Relaxed structures: Nb4W2RuCu

In Nb4W2RuCu, every Ru atom was replaced by Co, Rh, Ag or Pt. Each began in the structure of Nb4W2RuCu, and the atoms and the lattice relaxed within its symmetry.

Nb4W2RuCu (R-3m), relaxed in PBEsol:
{"group": "R-3m", "cell": {"a": 4.475, "c": 21.961}, "sites": [["Cu", "3b", 0, 0, 0.5], ["Nb", "6c", 0, 0, 0.124], ["Nb", "6c", 0, 0, 0.3749], ["Ru", "3a", 0, 0, 0], ["W", "6c", 0, 0, 0.2488]]}

Nb4W2RuCu (R-3m), relaxed in HISS:
{"group": "R-3m", "cell": {"a": 4.486, "c": 22.064}, "sites": [["Cu", "3b", 0, 0, 0.5], ["Nb", "6c", 0, 0, 0.1236], ["Nb", "6c", 0, 0, 0.375], ["Ru", "3a", 0, 0, 0], ["W", "6c", 0, 0, 0.249]]}

Nb4W2RuCu (R-3m), relaxed in HSE06:
{"group": "R-3m", "cell": {"a": 4.492, "c": 22.087}, "sites": [["Cu", "3b", 0, 0, 0.5], ["Nb", "6c", 0, 0, 0.1236], ["Nb", "6c", 0, 0, 0.3749], ["Ru", "3a", 0, 0, 0], ["W", "6c", 0, 0, 0.2489]]}

Nb4W2CoCu (R-3m), spin-polarized, relaxed in PBEsol:
{"group": "R-3m", "cell": {"a": 4.448, "c": 21.807}, "sites": [["Co", "3a", 0, 0, 0], ["Cu", "3b", 0, 0, 0.5], ["Nb", "6c", 0, 0, 0.1229], ["Nb", "6c", 0, 0, 0.3738], ["W", "6c", 0, 0, 0.249]]}

Nb4W2CoCu (R-3m), spin-polarized, relaxed in HISS:
{"group": "R-3m", "cell": {"a": 4.49, "c": 22.012}, "sites": [["Co", "3a", 0, 0, 0], ["Cu", "3b", 0, 0, 0.5], ["Nb", "6c", 0, 0, 0.1236], ["Nb", "6c", 0, 0, 0.3742], ["W", "6c", 0, 0, 0.2491]]}

Nb4W2CoCu (R-3m), spin-polarized, relaxed in HSE06:
{"group": "R-3m", "cell": {"a": 4.492, "c": 22.03}, "sites": [["Co", "3a", 0, 0, 0], ["Cu", "3b", 0, 0, 0.5], ["Nb", "6c", 0, 0, 0.1235], ["Nb", "6c", 0, 0, 0.3742], ["W", "6c", 0, 0, 0.2491]]}

Nb4W2RhCu (R-3m), relaxed in PBEsol:
{"group": "R-3m", "cell": {"a": 4.483, "c": 21.972}, "sites": [["Cu", "3b", 0, 0, 0.5], ["Nb", "6c", 0, 0, 0.1258], ["Nb", "6c", 0, 0, 0.3752], ["Rh", "3a", 0, 0, 0], ["W", "6c", 0, 0, 0.2495]]}

Nb4W2RhCu (R-3m), relaxed in HISS:
{"group": "R-3m", "cell": {"a": 4.497, "c": 22.068}, "sites": [["Cu", "3b", 0, 0, 0.5], ["Nb", "6c", 0, 0, 0.1263], ["Nb", "6c", 0, 0, 0.3755], ["Rh", "3a", 0, 0, 0], ["W", "6c", 0, 0, 0.2499]]}

Nb4W2RhCu (R-3m), relaxed in HSE06:
{"group": "R-3m", "cell": {"a": 4.504, "c": 22.076}, "sites": [["Cu", "3b", 0, 0, 0.5], ["Nb", "6c", 0, 0, 0.1264], ["Nb", "6c", 0, 0, 0.3753], ["Rh", "3a", 0, 0, 0], ["W", "6c", 0, 0, 0.2499]]}

Nb4W2AgCu (R-3m), relaxed in PBEsol:
{"group": "R-3m", "cell": {"a": 4.523, "c": 22.203}, "sites": [["Ag", "3a", 0, 0, 0], ["Cu", "3b", 0, 0, 0.5], ["Nb", "6c", 0, 0, 0.1271], ["Nb", "6c", 0, 0, 0.3781], ["W", "6c", 0, 0, 0.2502]]}

Nb4W2AgCu (R-3m), relaxed in HISS:
{"group": "R-3m", "cell": {"a": 4.543, "c": 22.337}, "sites": [["Ag", "3a", 0, 0, 0], ["Cu", "3b", 0, 0, 0.5], ["Nb", "6c", 0, 0, 0.127], ["Nb", "6c", 0, 0, 0.3781], ["W", "6c", 0, 0, 0.25]]}

Nb4W2AgCu (R-3m), relaxed in HSE06:
{"group": "R-3m", "cell": {"a": 4.546, "c": 22.375}, "sites": [["Ag", "3a", 0, 0, 0], ["Cu", "3b", 0, 0, 0.5], ["Nb", "6c", 0, 0, 0.1268], ["Nb", "6c", 0, 0, 0.3782], ["W", "6c", 0, 0, 0.25]]}

Nb4W2PtCu (R-3m), relaxed in PBEsol:
{"group": "R-3m", "cell": {"a": 4.505, "c": 22.036}, "sites": [["Cu", "3b", 0, 0, 0.5], ["Nb", "6c", 0, 0, 0.1269], ["Nb", "6c", 0, 0, 0.3762], ["Pt", "3a", 0, 0, 0], ["W", "6c", 0, 0, 0.25]]}

Nb4W2PtCu (R-3m), relaxed in HISS:
{"group": "R-3m", "cell": {"a": 4.521, "c": 22.085}, "sites": [["Cu", "3b", 0, 0, 0.5], ["Nb", "6c", 0, 0, 0.1278], ["Nb", "6c", 0, 0, 0.3764], ["Pt", "3a", 0, 0, 0], ["W", "6c", 0, 0, 0.2505]]}

Nb4W2PtCu (R-3m), relaxed in HSE06:
{"group": "R-3m", "cell": {"a": 4.53, "c": 22.102}, "sites": [["Cu", "3b", 0, 0, 0.5], ["Nb", "6c", 0, 0, 0.1276], ["Nb", "6c", 0, 0, 0.3762], ["Pt", "3a", 0, 0, 0], ["W", "6c", 0, 0, 0.2503]]}
